Computed properties of AlVGe2 (P3m1)

The starting structure is that of SiC (P6_3mc), with C replaced by Ge and Si replaced by equal parts of Al and V in one ordered arrangement.

GPAW relaxed the cell in PBE, with GPAW's PBE PAW data sets, plane waves to 500 eV, Gaussian smearing of 0.1 eV. That geometry also served for LAK (VASP). A copy was also relaxed with the machine-learned potential PET-OMat-S.

Computing times, on virtual CPUs of a shared server
Method | k-points | One run
PBE (GPAW) | 10×10×7 | 66 s on 2 CPUs
LAK (VASP) | 10×10×7 | not given
PET-OMat-S | n/a | under 1 s on 1 CPU
One run is the wall time to compute the 4-atom cell from scratch, at fixed geometry with those k-points, plus any analysis of its bands, orbitals and charges, which differs between methods.

A machine-learned potential finds that this structure, once disturbed, distorts and gains at least 188 meV per atom. The density of states is a broadened average over interpolated bands, and can be 20% or more from the value at the Fermi level itself. The Fermi velocity is from interpolated bands, which at times puts it 10 to 20% too low.

{"space_group": "P3m1 (No. 156)", "abc_angstrom": [4.069, 4.069, 5.172], "angles": [90, 90, 120], "sites": [["Al", "1b", 0.3333, 0.6667, 0.5608], ["V", "1c", 0.6667, 0.3333, 0.8192], ["Ge", "1b", 0.3333, 0.6667, 0.0404], ["Ge", "1c", 0.6667, 0.3333, 0.3296]]}

At 0 K, PET-OMat-S finds almost no stiffness against one strain. In PBE it is unstable against its elements.

Property | PBE | PET-OMat-S | LAK
Formation energy (eV/atom) | 0.133 | 0.145 | n/a
Volume per atom (Å³) | 18.54 | 18.15 | n/a
Density of states at E_F (states/eV per atom) | 0.53 | n/a | 0.41
Mean Fermi velocity (10⁵ m/s) | 2.3 | n/a | 2.4

It has no band gap in PBE, and the states at the Fermi level are mainly V d.